Pd5NiSi3 (Amm2)

Pd5NiSi3 was built from Pt5NiSi3 (Amm2; itself made from Pt2Si by substitution) by replacing Pt by Pd.

PBEsol: plane-wave DFT (VASP), gave the structure
MACE-MPA-0: machine-learned potential, relaxed for itself

Computing times, on virtual CPUs of a shared server
Method | k-points | One run
PBEsol (VASP) | 9×6×6 | 2.5 min on 1 CPU
rSCAN (VASP) | 9×6×6 | 4.6 min on 4 CPUs
MACE-MPA-0 | n/a | under 1 s on 1 CPU
One run is the wall time to compute the 9-atom cell from scratch, at fixed geometry with those k-points, plus any analysis of its bands, orbitals and charges, which differs between methods.

The density of states is a broadened average over interpolated bands, and can be 20% or more from the value at the Fermi level itself. The properties listed below are for a state with no moment on Ni.

Property | PBEsol | MACE-MPA-0
Formation energy (eV/atom) | −0.689 | −0.616
Volume per atom (Å³) | 13.47 | 14.02
Bulk modulus (GPa) | n/a | 165
Density of states at E_F (states/eV per atom) | 0.22 | n/a

It has no band gap in PBEsol.

At 0 K, MACE-MPA-0 finds it unstable, with imaginary vibration in a supercell of 18 atoms (down to 32i cm⁻¹).

The crystal is orthorhombic (Amm2). Its primitive cell in JSON:
{"lattice_angstrom": [[3.3069, 0.0, 0.0], [0.0, -5.6389, -3.2501], [0.0, 5.6389, -3.2501]], "species": ["Si", "Si", "Si", "Ni", "Pd", "Pd", "Pd", "Pd", "Pd"], "fractional": [[0.0, 0.6633, 0.3338], [0.0, 0.3338, 0.6633], [0.5, 0.0027, 0.0027], [0.5, 0.3874, 0.3874], [0.5, 0.0019, 0.6103], [0.5, 0.6103, 0.0019], [0.0, 0.2703, 0.007], [0.0, 0.007, 0.2703], [0.0, 0.7232, 0.7232]]}